Relaxed structures: Li2IrReO6

Films of Li2IrReO6 with (11-20) faces were cut to different thicknesses. Each has the bulk's composition, and bare surfaces. Indices refer to the conventional cell of the ordered crystal (R-3). The in-plane lattice was held at the bulk's, and all atoms relaxed.

The (11-20) surface of Li2IrReO6 (R-3), 5.1 Å film, relaxed in PBE (VASP):
20
Lattice="7.42 0.0036 0 -0.2914 5.3399 0 0 0 17.5887" pbc="T T F"
O 0.118 3.464 6.296
O 3.196 1.061 6.636
Li 5.05 0.256 7.002
Li 1.407 5.259 7.049
O 5.423 2.149 7.438
O 7.366 0.576 7.612
Re 7.238 2.539 7.757
Ir 3.522 2.345 7.933
O 1.603 2.623 8.288
O 3.982 4.371 8.433
O 6.711 3.644 9.156
O 1.961 0.049 9.3
Ir 0.042 0.326 9.656
Re 3.746 0.136 9.831
O 3.618 2.1 9.976
O 5.561 0.526 10.151
Li 1.866 2.753 10.54
Li 5.934 2.42 10.587
O 0.368 1.61 10.953
O 3.155 4.548 11.292

The (11-20) surface of Li2IrReO6 (R-3), 7.7 Å film, relaxed in PBE (VASP):
30
Lattice="7.42 0.0036 0 -0.2914 5.3399 0 0 0 20.1555" pbc="T T F"
O 0.334 3.313 6.175
O 3.123 1.024 6.524
Li 4.93 0.264 7.112
O 5.425 2.501 7.091
Li 1.702 0.077 7.403
Ir 3.514 2.509 7.595
Re 7.217 2.599 7.67
O 7.116 0.717 8.076
O 1.636 2.593 8.259
O 3.955 4.396 8.497
O 6.776 3.603 9.16
O 4.124 1.723 9.3
O 1.907 0.041 9.41
Ir 0 0 10.078
Re 3.71 0.002 10.078
Li 2.015 2.186 10.092
Li 5.114 3.157 10.064
O 5.222 5.302 10.745
O 3.005 3.62 10.856
O 0.353 1.741 10.995
O 3.174 0.948 11.659
O 5.493 2.75 11.897
O 0.013 4.626 12.079
Re -0.088 2.744 12.486
Ir 3.614 2.834 12.56
Li 5.427 5.266 12.753
Li 2.199 5.08 13.044
O 1.704 2.843 13.064
O 4.006 4.319 13.632
O 6.794 2.031 13.98

The (11-20) surface of Li2IrReO6 (R-3), 10.3 Å film, relaxed in PBE (VASP):
40
Lattice="7.42 0.0036 0 -0.2914 5.3399 0 0 0 22.7223" pbc="T T F"
O 0.339 3.322 6.143
O 3.131 1.014 6.546
O 5.414 2.496 7.077
Li 4.959 0.256 7.153
Li 1.698 0.063 7.38
Ir 3.513 2.491 7.625
Re 7.212 2.598 7.628
O 7.125 0.718 8.012
O 1.622 2.595 8.26
O 3.941 4.377 8.547
O 6.743 3.601 9.1
O 4.112 1.71 9.335
O 1.944 0.009 9.398
Ir 0.034 0.002 10
Li 1.983 2.324 10.126
Li 5.167 3.064 10.149
Re 3.425 5.301 10.122
O 5.257 5.301 10.694
O 0.387 1.723 11.007
O 3.069 3.651 11.02
O 3.177 0.949 11.716
O 0.204 4.361 11.702
O 5.436 2.715 12.028
Li 1.581 0.348 12.597
Re 7.267 2.714 12.601
Li 5.525 4.951 12.573
Ir 3.53 2.67 12.722
O 1.62 2.662 13.324
O 6.872 0.965 13.387
O 3.949 4.414 13.623
O 6.752 3.639 14.175
O 1.943 0.076 14.462
O 3.859 1.958 14.71
Re 3.772 0.078 15.094
Ir 0.051 0.181 15.097
Li 1.867 2.609 15.342
O 5.57 0.18 15.645
Li 6.025 2.419 15.569
O 0.433 1.658 16.177
O 2.934 4.69 16.579
